Crystal record: HfTaPt2Si4 (Pm)

HfTaPt2Si4 was built from HfTiPt2Si4 (Pm; itself made from TiSi by substitution) by replacing Ti by Ta.

We optimised the atoms and lattice with plane-wave r2SCAN in our DFT code, keeping the symmetry. For comparison we relaxed it with the machine-learned potential PET-OMat-S.

Computing times, on virtual CPUs of a shared Intel Xeon (Granite Rapids) server
Method | k-points | One run
r2SCAN (our DFT code) | 8×12×5 | 2.3 min on 4 CPUs
r2SCAN (VASP) | 8×12×5 | not given
r2SCAN+D3(BJ)-ATM (our DFT code) | 8×12×5 | 4.2 min on 1 CPU
PET-OMat-S | n/a | under 1 s on 1 CPU
One run is the wall time to compute the 8-atom cell from scratch, at fixed geometry with those k-points, plus any analysis of its bands, orbitals and charges, which differs between methods.

The density of states is a broadened average over interpolated bands, and can be 20% or more from the value at the Fermi level itself.

The crystal is monoclinic (Pm). Its primitive cell in extended XYZ format, in Å:
8
Lattice="-4.9116 0 -0.3733 0 -3.3413 0 0.4691 0 7.6881" pbc="T T T"
Si -0.62 -1.671 3.832
Si -3.828 0 3.397
Si -2.686 0 7.036
Si -1.772 -1.671 0.362
Ta -4.285 -1.671 1.172
Hf -0.147 0 6.147
Pt -2.616 -1.671 5.14
Pt -1.816 0 2.174

At 0 K, PET-OMat-S finds no imaginary vibration in a supercell of 64 atoms.

Property | Method and value
Formation energy (eV/atom) | r2SCAN gives −0.429, PET-OMat-S gives −0.462
Volume per atom (Å³) | r2SCAN gives 15.70, PET-OMat-S gives 15.86
Bulk modulus (GPa) | PET-OMat-S gives 168
Density of states at E_F (states/eV per atom) | r2SCAN gives 0.37

It has no band gap in r2SCAN.